Relaxed structures: LaAgZn

A uniaxial stress strained LaAgZn along [11-20]. Positive strain is tensile. The atoms and the rest of the lattice relaxed, so that the only stress is the imposed one.

LaAgZn (P-6m2), relaxed in PBE (GPAW):
{"group": "P-6m2", "cell": {"a": 4.744, "c": 3.682}, "sites": [["Ag", "1d", "1/3", "2/3", 0.5], ["La", "1e", "2/3", "1/3", 0], ["Zn", "1b", 0, 0, 0.5]]}

LaAgZn (P-6m2), -1% uniaxial strain along [11-20], relaxed in PBE (GPAW):
{"group": "Amm2", "cell": {"a": 3.701, "b": 4.697, "c": 8.247}, "sites": [["Ag", "2b", 0.5, 0, 0.6669], ["La", "2a", 0, 0, 0.3334], ["Zn", "2b", 0.5, 0, 0.9997]]}

LaAgZn (P-6m2), +1% uniaxial strain along [11-20], relaxed in PBE (GPAW):
{"group": "Amm2", "cell": {"a": 3.663, "b": 4.791, "c": 8.19}, "sites": [["Ag", "2b", 0.5, 0, 0.3335], ["La", "2a", 0, 0, 0.6667], ["Zn", "2b", 0.5, 0, 0.9998]]}

LaAgZn (P-6m2), +2% uniaxial strain along [11-20], relaxed in PBE (GPAW):
{"group": "Amm2", "cell": {"a": 3.643, "b": 4.839, "c": 8.17}, "sites": [["Ag", "2b", 0.5, 0, 0.3336], ["La", "2a", 0, 0, 0.6668], ["Zn", "2b", 0.5, 0, 0.9996]]}

LaAgZn (P-6m2), +2% uniaxial strain along [11-20], other dimensions held, relaxed in PBE (GPAW):
{"group": "Amm2", "cell": {"a": 3.682, "b": 4.839, "c": 8.217}, "sites": [["Ag", "2b", 0.5, 0, 0.3336], ["La", "2a", 0, 0, 0.6667], ["Zn", "2b", 0.5, 0, 0.9997]]}
